Relaxed structures: PdPtNi6

In PdPtNi6, the spins of the Ni atoms were started parallel, alternating in sign from one plane of Ni to the next, or absent. The atoms, the lattice and the sizes of the moments relaxed in each state.

PdPtNi6 (P-6m2), spins ferromagnetic, relaxed in PBEsol (VASP):
{"group": "P-6m2", "cell": {"a": 5.084, "c": 4.144}, "sites": [["Ni", "3j", 0.3235, 0.1617, 0], ["Ni", "3k", 0.1626, 0.3253, 0.5], ["Pd", "1f", "2/3", "1/3", 0.5], ["Pt", "1c", "1/3", "2/3", 0]]}

PdPtNi6 (P-6m2), spins ferromagnetic, relaxed in r2SCAN-L (VASP):
{"group": "P-6m2", "cell": {"a": 5.136, "c": 4.209}, "sites": [["Ni", "3j", 0.1626, 0.3253, 0], ["Ni", "3k", 0.3231, 0.1615, 0.5], ["Pd", "1e", "2/3", "1/3", 0], ["Pt", "1d", "1/3", "2/3", 0.5]]}

PdPtNi6 (P-6m2), spins alternating (0001) planes, relaxed in PBEsol (VASP):
{"group": "P-6m2", "cell": {"a": 5.06, "c": 4.16}, "sites": [["Ni", "3j", 0.5032, 0.0063, 0], ["Ni", "3k", 0.3421, 0.171, 0.5], ["Pd", "1a", 0, 0, 0], ["Pt", "1d", "1/3", "2/3", 0.5]]}

PdPtNi6 (P-6m2), no spin, relaxed in PBEsol (VASP):
{"group": "P-6m2", "cell": {"a": 5.058, "c": 4.158}, "sites": [["Ni", "3j", 0.1635, 0.327, 0], ["Ni", "3k", 0.3246, 0.1623, 0.5], ["Pd", "1e", "2/3", "1/3", 0], ["Pt", "1d", "1/3", "2/3", 0.5]]}

PdPtNi6 (P-6m2), no spin, relaxed in r2SCAN-L (VASP):
{"group": "P-6m2", "cell": {"a": 5.114, "c": 4.214}, "sites": [["Ni", "3j", 0.3236, 0.1618, 0], ["Ni", "3k", 0.1632, 0.3264, 0.5], ["Pd", "1f", "2/3", "1/3", 0.5], ["Pt", "1c", "1/3", "2/3", 0]]}
